Computed properties of Y6C3Se2S (C2/m)

This crystal was derived from Y2CS (R-3m) by replacing 66.7% of the S by Se in an ordered pattern.

Method
We optimised the atoms and lattice with plane-wave r2SCAN, keeping the symmetry. For comparison we relaxed it with the hybrid HSE06, PBEsol and the machine-learned potential SevenNet-l3i5.

Computing times, on virtual CPUs of a shared AMD EPYC server
Method | k-points | One run
r2SCAN | 6×6×5 | 96 s on 1 CPU
PBEsol | 6×6×5 | 59 s on 1 CPU
HSE06 | 6×6×5 | 56 s on 8 CPUs
HISS | 6×6×5 | 54 s on 8 CPUs
SevenNet-l3i5 | n/a | under 1 s on 1 CPU
One run is the wall time to compute the 12-atom cell from scratch, at fixed geometry with those k-points, plus any analysis of its bands, orbitals and charges, which differs between methods.

The formation energy's elemental references include diamond-cubic C and the S8 molecule. The density of states is a broadened average over interpolated bands, and can be 20% or more from the value at the Fermi level itself.

Structure
The crystal is monoclinic, C2/m (No. 12), with a = 6.504 Å, b = 11.264 Å, c = 6.847 Å, β = 108.4°. Its sites are C 2a (0, 0, 0), 4g (0, 0.3340, 0); Se 4h (0, 0.1670, 1/2); S 2d (0, 1/2, 1/2); Y 4i (0.731, 0, 0.207), 8j (0.237, 0.1644, 0.205).

Stability
At 0 K, r2SCAN finds no imaginary vibration at the zone centre. Its r2SCAN energy of mixing from Y2CS and Y2CSe in the R-3m structure is +5 meV/atom.

Properties
Band gap (eV): r2SCAN gives 0.12, HSE06 gives 0.40, PBEsol gives 0.00
Formation energy (eV/atom): r2SCAN gives −1.499, HSE06 gives −1.419, PBEsol gives −1.279, SevenNet-l3i5 gives −1.217
Volume per atom (Å³): r2SCAN gives 19.83, HSE06 gives 19.67, PBEsol gives 19.13, SevenNet-l3i5 gives 19.87
Bulk modulus (GPa): PBEsol gives 106, SevenNet-l3i5 gives 99
Density of states within 0.4 eV of E_F (states/eV per atom): PBEsol gives 0.15
Shear modulus (GPa): PBEsol gives 74, SevenNet-l3i5 gives 61
Debye temperature from elasticity (K): PBEsol gives 453, SevenNet-l3i5 gives 413

The hybrid HISS in a DFT program disagrees on the band gap, giving 0.74 eV.